Crystal record: Cd4OSe2S (Pc)

Cd4OSe2S was modelled from Cd4OS3 (Pmn21) by replacing 66.7% of the S by Se in an ordered pattern.

Structure relaxed by HSE06 in the program VASP. Relaxed separately: r2SCAN (VASP) and the machine-learned potential SevenNet-l3i5+D3(BJ).

Computing times, on virtual CPUs of a shared Intel Xeon server
Method | k-points | One run
HSE06 (VASP) | 2×2×2 | 5.6 min on 16 CPUs
r2SCAN (VASP) | 3×4×4 | 3.5 min on 8 CPUs
B1WC (VASP) | 2×2×2 | 3 min on 16 CPUs
SevenNet-l3i5+D3(BJ) | n/a | under 1 s on 1 CPU
One run is the wall time to compute the 16-atom cell from scratch, at fixed geometry with those k-points, plus any analysis of its bands, orbitals and charges, which differs between methods. Semilocal runs correct the energies, forces and stresses of HSE06 (VASP) for a coarse k-mesh, and a single run's time leaves them out.

The formation energy's elemental references include the S8 molecule. The HSE06 k-mesh is coarse, which can put its gap about 0.1 eV off.

data_Cd4OSe2S
_symmetry_space_group_name_H-M 'Pc'
_symmetry_Int_Tables_number 7
_cell_length_a 6.675
_cell_length_b 7.126
_cell_length_c 10.591
_cell_angle_alpha 90
_cell_angle_beta 129.04
_cell_angle_gamma 90
loop_
_atom_site_label
_atom_site_fract_x
_atom_site_fract_y
_atom_site_fract_z
O1 0.889 0.1764 0.5006
Se1 0.388 0.1534 0.999
S1 0.1337 0.3263 0.2463
Se2 0.6412 0.6685 0.2542
Cd1 0.9979 0.1201 0.0066
Cd2 0.5496 0.1844 0.4937
Cd3 0.2118 0.6706 0.2223
Cd4 0.7838 0.3144 0.2773

Band gap (eV): HSE06 gives 1.45, r2SCAN gives 0.86
Formation energy (eV/atom): HSE06 gives −0.797, r2SCAN gives −0.848, SevenNet-l3i5+D3(BJ) gives −0.686
Volume per atom (Å³): HSE06 gives 24.46, r2SCAN gives 24.39, SevenNet-l3i5+D3(BJ) gives 24.24
Bulk modulus (GPa): SevenNet-l3i5+D3(BJ) gives 61

In HSE06 the gap is direct; the valence edge is mainly Se p and S p. PBEsol in the program VASP disagrees on the band gap, giving 0.36 eV. Local-orbital WC in the program SIESTA disagrees on the band gap, giving 0.40 eV.

At 0 K, SevenNet-l3i5+D3(BJ) finds no imaginary vibration in a supercell of 32 atoms.